Monoclinic Sb2SeTe2 from first principles

The starting structure is that of Sb2Te3 (C2/m), with 1/3 of the Te replaced by Se in one ordered arrangement.

Structure relaxed by PBE+D3(BJ) in the program VASP. Relaxed separately: the machine-learned potential PET-OMAD-S+D3(BJ).

Computing times, on virtual CPUs of a shared server
Method | k-points | One run
PBE+D3(BJ) (VASP) | 6×6×3 | 4.1 min on 1 CPU
r2SCAN+rVV10 (VASP) | 6×6×3 | 4.7 min on 4 CPUs
PET-OMAD-S+D3(BJ) | n/a | under 1 s on 1 CPU
One run is the wall time to compute the 10-atom cell from scratch, at fixed geometry with those k-points, plus any analysis of its bands, orbitals and charges, which differs between methods.

A machine-learned potential finds that this structure, once disturbed, distorts and gains at least 59 meV per atom.

The crystal is monoclinic, C2/m (No. 12), with a = 15.109 Å, b = 4.155 Å, c = 9.331 Å, β = 94.8°. Its sites are Se 4i (0.3559, 0, 0.010); Sb 4i (0.0278, 0, 0.808), 4i (0.2255, 0, 0.187); Te 4i (0.1753, 0, 0.629), 4i (0.5686, 0, 0.359).

At 0 K, PET-OMAD-S+D3(BJ) finds no imaginary vibration in a supercell of 80 atoms. In PBE+D3(BJ) another structure, of space group R-3m, lies 51 meV/atom lower.

Property | Method and value
Formation energy (eV/atom) | PBE+D3(BJ) gives −0.145, PET-OMAD-S+D3(BJ) gives −0.134
Volume per atom (Å³) | PBE+D3(BJ) gives 29.18, PET-OMAD-S+D3(BJ) gives 27.19
Bulk modulus (GPa) | PET-OMAD-S+D3(BJ) gives 42

It has no band gap in PBE+D3(BJ).

A sample of this composition has been made, with a cell that fits R-3m (Das et al., 2016).